VRh (Cmcm)

The starting structure is a calculated one from the Alexandria database (agm002192238).

How was it computed?
Our DFT code relaxed the cell in r2SCAN, with our DFT code's soft PAW datasets, plane waves to 500 eV, Gaussian smearing of 0.1 eV. A copy was also relaxed with the hybrid HSE06 (our DFT code) and PBEsol (our DFT code).

Computing times, on virtual CPUs of a shared AMD EPYC server
Method | k-points | One run
r2SCAN (our DFT code) | 8×8×10 | 57 s on 1 CPU
PBEsol (our DFT code) | 8×8×10 | 60 s on 1 CPU
r2SCAN+SOC (our DFT code) | 8×8×10 | 1.7 min on 6 CPUs
TM (VASP) | 8×8×10 | not given
HSE06 (our DFT code) | 7×7×8 | 51 s on 8 CPUs
HSEsol (our DFT code) | 7×7×8 | 37 s on 8 CPUs
One run is the wall time to compute the 8-atom cell from scratch, at fixed geometry with those k-points, plus any analysis of its bands, orbitals and charges, which differs between methods.

The resistivity is only the part that phonons cause in a perfect, ordered crystal, by the Boltzmann equation with harmonic phonons and no thermal expansion. In tests, half of 74 compounds measured 1.1 to 2 times r2SCAN's value, or 1.2 to 2.1 times PBEsol's, in part from their defects. A quarter measured more, carbides often several times as much, and a few about a third less than was computed. The mean over directions is the inverse of the mean conductivity, and is near a polycrystal's value. HSE06 tends to make a metal's bands too wide and its moments too large, so a GGA is often nearer to measurement.

Where are the atoms?
The crystal is orthorhombic (Cmcm). Its primitive cell in extended XYZ format, in Å:
8
Lattice="3.4577 -3.8499 0 3.4577 3.8499 0 0 0 4.0405" pbc="T T T"
V 3.458 -3.144 3.03
V 3.458 3.144 1.01
V 3.458 1.309 3.03
V 3.458 -1.309 1.01
Rh 4.953 -0.956 3.03
Rh 1.963 0.956 1.01
Rh 4.953 0.956 1.01
Rh 1.963 -0.956 3.03

What is known of its stability?
At 0 K, r2SCAN finds no imaginary vibration in a supercell of 96 atoms.

What does the calculation predict?
Property | Method and value
Formation energy (eV/atom) | r2SCAN gives −0.436, HSE06 gives −0.552, PBEsol gives −0.393
Volume per atom (Å³) | r2SCAN gives 13.45, HSE06 gives 13.25, PBEsol gives 13.23
Resistivity from phonons at 300 K (mean over directions), in μΩ cm | PBEsol gives 55.3
Bulk modulus (GPa) | HSE06 gives 264, PBEsol gives 256

It has no band gap in r2SCAN, and the states at the Fermi level are mainly V d and Rh d. It has none in HSE06 or HSEsol either.